Relaxed structures: SnGe3

Biaxial strain was applied to SnGe3 in the (001) plane. Positive strain is tensile. The atoms and the rest of the lattice relaxed, so that the only stress is the imposed one.

SnGe3 (P-4m2), -0.5% biaxial strain in the (001) plane, relaxed in r2SCAN (VASP):
{"group": "P-4m2", "cell": {"a": 4.149, "c": 5.951}, "sites": [["Ge", "1c", 0.5, 0.5, 0.5], ["Ge", "2g", 0, 0.5, 0.2677], ["Sn", "1a", 0, 0, 0]]}

SnGe3 (P-4m2), -0.5% biaxial strain in the (001) plane, relaxed in PBEsol (Quantum ESPRESSO):
{"group": "P-4m2", "cell": {"a": 4.142, "c": 5.941}, "sites": [["Ge", "1c", 0.5, 0.5, 0.5], ["Ge", "2g", 0, 0.5, 0.2678], ["Sn", "1a", 0, 0, 0]]}

SnGe3 (P-4m2), -0.5% biaxial strain in the (001) plane, relaxed in TPSS (VASP):
{"group": "P-4m2", "cell": {"a": 4.197, "c": 6.017}, "sites": [["Ge", "1c", 0.5, 0.5, 0.5], ["Ge", "2g", 0, 0.5, 0.267], ["Sn", "1a", 0, 0, 0]]}

SnGe3 (P-4m2), -0.5% biaxial strain in the (001) plane, relaxed in LDA (SIESTA):
{"group": "P-4m2", "cell": {"a": 4.14, "c": 5.933}, "sites": [["Ge", "1c", 0.5, 0.5, 0.5], ["Ge", "2g", 0, 0.5, 0.2669], ["Sn", "1a", 0, 0, 0]]}

SnGe3 (P-4m2), +0.5% biaxial strain in the (001) plane, relaxed in r2SCAN (VASP):
{"group": "P-4m2", "cell": {"a": 4.19, "c": 5.904}, "sites": [["Ge", "1c", 0.5, 0.5, 0.5], ["Ge", "2g", 0, 0.5, 0.2674], ["Sn", "1a", 0, 0, 0]]}

SnGe3 (P-4m2), +0.5% biaxial strain in the (001) plane, relaxed in PBEsol (Quantum ESPRESSO):
{"group": "P-4m2", "cell": {"a": 4.184, "c": 5.89}, "sites": [["Ge", "1c", 0.5, 0.5, 0.5], ["Ge", "2g", 0, 0.5, 0.2677], ["Sn", "1a", 0, 0, 0]]}

SnGe3 (P-4m2), +0.5% biaxial strain in the (001) plane, relaxed in TPSS (VASP):
{"group": "P-4m2", "cell": {"a": 4.24, "c": 5.967}, "sites": [["Ge", "1c", 0.5, 0.5, 0.5], ["Ge", "2g", 0, 0.5, 0.2668], ["Sn", "1a", 0, 0, 0]]}

SnGe3 (P-4m2), +0.5% biaxial strain in the (001) plane, relaxed in LDA (SIESTA):
{"group": "P-4m2", "cell": {"a": 4.182, "c": 5.882}, "sites": [["Ge", "1c", 0.5, 0.5, 0.5], ["Ge", "2g", 0, 0.5, 0.2668], ["Sn", "1a", 0, 0, 0]]}

SnGe3 (P-4m2), +1% biaxial strain in the (001) plane, relaxed in r2SCAN (VASP):
{"group": "P-4m2", "cell": {"a": 4.211, "c": 5.88}, "sites": [["Ge", "1c", 0.5, 0.5, 0.5], ["Ge", "2g", 0, 0.5, 0.2673], ["Sn", "1a", 0, 0, 0]]}

SnGe3 (P-4m2), +1% biaxial strain in the (001) plane, relaxed in PBEsol (Quantum ESPRESSO):
{"group": "P-4m2", "cell": {"a": 4.205, "c": 5.864}, "sites": [["Ge", "1c", 0.5, 0.5, 0.5], ["Ge", "2g", 0, 0.5, 0.2677], ["Sn", "1a", 0, 0, 0]]}

SnGe3 (P-4m2), +1% biaxial strain in the (001) plane, relaxed in TPSS (VASP):
{"group": "P-4m2", "cell": {"a": 4.261, "c": 5.942}, "sites": [["Ge", "1c", 0.5, 0.5, 0.5], ["Ge", "2g", 0, 0.5, 0.2668], ["Sn", "1a", 0, 0, 0]]}

SnGe3 (P-4m2), +1% biaxial strain in the (001) plane, relaxed in LDA (SIESTA):
{"group": "P-4m2", "cell": {"a": 4.203, "c": 5.855}, "sites": [["Ge", "1c", 0.5, 0.5, 0.5], ["Ge", "2g", 0, 0.5, 0.2668], ["Sn", "1a", 0, 0, 0]]}

SnGe3 (P-4m2), +1% biaxial strain in the (001) plane, other dimensions held, relaxed in r2SCAN (VASP):
{"group": "P-4m2", "cell": {"a": 4.211, "c": 5.927}, "sites": [["Ge", "1c", 0.5, 0.5, 0.5], ["Ge", "2g", 0, 0.5, 0.2673], ["Sn", "1a", 0, 0, 0]]}

SnGe3 (P-4m2), +1% biaxial strain in the (001) plane, other dimensions held, relaxed in PBEsol (Quantum ESPRESSO):
{"group": "P-4m2", "cell": {"a": 4.205, "c": 5.916}, "sites": [["Ge", "1c", 0.5, 0.5, 0.5], ["Ge", "2g", 0, 0.5, 0.2677], ["Sn", "1a", 0, 0, 0]]}

SnGe3 (P-4m2), +1% biaxial strain in the (001) plane, other dimensions held, relaxed in TPSS (VASP):
{"group": "P-4m2", "cell": {"a": 4.261, "c": 5.992}, "sites": [["Ge", "1c", 0.5, 0.5, 0.5], ["Ge", "2g", 0, 0.5, 0.2667], ["Sn", "1a", 0, 0, 0]]}

SnGe3 (P-4m2), +1% biaxial strain in the (001) plane, other dimensions held, relaxed in LDA (SIESTA):
{"group": "P-4m2", "cell": {"a": 4.203, "c": 5.908}, "sites": [["Ge", "1c", 0.5, 0.5, 0.5], ["Ge", "2g", 0, 0.5, 0.2666], ["Sn", "1a", 0, 0, 0]]}
